HfPtPd2 (P4/mmm)

The starting structure is a calculated one from the Alexandria database (agm002379017).

How was it computed?
We optimised the atoms and lattice with plane-wave r2SCAN in our DFT code, keeping the symmetry. For comparison we relaxed it with the hybrid HSE06 (our DFT code).

Computing times, on virtual CPUs of a shared AMD EPYC server
Method | k-points | One run
r2SCAN (our DFT code) | 9×9×9 | 29 s on 1 CPU
SCAN (VASP) | 9×9×9 | not given
mBEEF (VASP) | 9×9×9 | not given
HSE06 (our DFT code) | 7×7×7 | 50 s on 2 CPUs
HSEsol+SOC (our DFT code) | 7×7×7 | 1.7 min on 8 CPUs
One run is the wall time to compute the 4-atom cell from scratch, at fixed geometry with those k-points, plus any analysis of its bands, orbitals and charges, which differs between methods.

The plasma energy is the unscreened one, from the bands' slopes on the Fermi surface, which was sampled on a fine grid of its own, and not on the k-mesh. It is not the plasmon's energy, which is shifted by transitions between bands. Among metals that have been measured, Drude fits to optical data mostly come within 10% of such values for simple and noble metals. They are up to about 40% lower for transition metals and their compounds, and lower still for strongly correlated ones. The mean over directions is a root mean square. Spin-orbit coupling can matter with Hf and Pt: in tests on metals with 5d elements, it lowered the plasma energy by 5% typically and 17% at most. The resistivity is only the part that phonons cause in a perfect, ordered crystal, by the Boltzmann equation with harmonic phonons and no thermal expansion. In tests, half of 74 compounds measured 1.1 to 2 times r2SCAN's value, or 1.2 to 2.1 times PBEsol's, in part from their defects. A quarter measured more, carbides often several times as much, and a few about a third less than was computed. Spin-orbit coupling is left out, and can matter with Hf or Pt: in tests with Ta, W, Re, Ir and Pt, leaving it out put the resistivity 4 to 36% low. The mean over directions is the inverse of the mean conductivity, and is near a polycrystal's value. HSE06 tends to make a metal's bands too wide and its moments too large, so a GGA is often nearer to measurement.

Where are the atoms?
The crystal is tetragonal (P4/mmm). Its primitive cell in extended XYZ format, in Å:
4
Lattice="3.9695 0 0 0 3.9695 0 0 0 4.0293" pbc="T T T"
Pd 0 1.985 2.015
Pd 1.985 0 2.015
Hf 0 0 0
Pt 1.985 1.985 0

What is known of its stability?
At 0 K, r2SCAN finds no imaginary vibration in a supercell of 108 atoms.

What does the calculation predict?
Property | r2SCAN | HSE06
Formation energy (eV/atom) | −0.989 | −1.123
Volume per atom (Å³) | 15.87 | 15.85
Resistivity from phonons at 300 K (mean over directions), in μΩ cm | 10.4 | n/a
Drude plasma energy (mean over directions), in eV | 2.53 | n/a

It has no band gap in r2SCAN. It has none in HSE06 or HSEsol+SOC either.